Relaxed structures: PtGa2

Biaxial strain was applied to PtGa2 in the (110) plane. Positive strain is tensile. The atoms and the rest of the lattice relaxed, so that the only stress is the imposed one.

PtGa2 (Fm-3m), -1% biaxial strain in the (110) plane, relaxed in PBE (CP2K):
{"group": "Immm", "cell": {"a": 4.214, "b": 4.311, "c": 5.96}, "sites": [["Ga", "4j", 0, 0.5, 0.2459], ["Pt", "2a", 0, 0, 0]]}

PtGa2 (Fm-3m), -2% biaxial strain in the (110) plane, relaxed in PBEsol (our DFT code):
{"group": "Immm", "cell": {"a": 4.102, "b": 4.291, "c": 5.801}, "sites": [["Ga", "4j", 0, 0.5, 0.242], ["Pt", "2a", 0, 0, 0]]}

PtGa2 (Fm-3m), -2% biaxial strain in the (110) plane, relaxed in PBE (CP2K):
{"group": "Immm", "cell": {"a": 4.172, "b": 4.362, "c": 5.9}, "sites": [["Ga", "4j", 0, 0.5, 0.2423], ["Pt", "2a", 0, 0, 0]]}

PtGa2 (Fm-3m), -3% biaxial strain in the (110) plane, relaxed in PBEsol (our DFT code):
{"group": "Immm", "cell": {"a": 4.06, "b": 4.341, "c": 5.742}, "sites": [["Ga", "4j", 0, 0.5, 0.2384], ["Pt", "2a", 0, 0, 0]]}

PtGa2 (Fm-3m), -3% biaxial strain in the (110) plane, relaxed in r2SCAN (our DFT code):
{"group": "Immm", "cell": {"a": 4.07, "b": 4.352, "c": 5.755}, "sites": [["Ga", "4j", 0, 0.5, 0.2381], ["Pt", "2a", 0, 0, 0]]}

PtGa2 (Fm-3m), -3% biaxial strain in the (110) plane, relaxed in PBE (CP2K):
{"group": "Immm", "cell": {"a": 4.129, "b": 4.41, "c": 5.839}, "sites": [["Ga", "4j", 0, 0.5, 0.239], ["Pt", "2a", 0, 0, 0]]}

PtGa2 (Fm-3m), -3% biaxial strain in the (110) plane, other dimensions held, relaxed in PBEsol (our DFT code):
{"group": "Immm", "cell": {"a": 4.06, "b": 4.186, "c": 5.742}, "sites": [["Ga", "4j", 0, 0.5, 0.2444], ["Pt", "2a", 0, 0, 0]]}

PtGa2 (Fm-3m), -3% biaxial strain in the (110) plane, other dimensions held, relaxed in PBE (CP2K):
{"group": "Immm", "cell": {"a": 4.129, "b": 4.257, "c": 5.839}, "sites": [["Ga", "4j", 0, 0.5, 0.2459], ["Pt", "2a", 0, 0, 0]]}
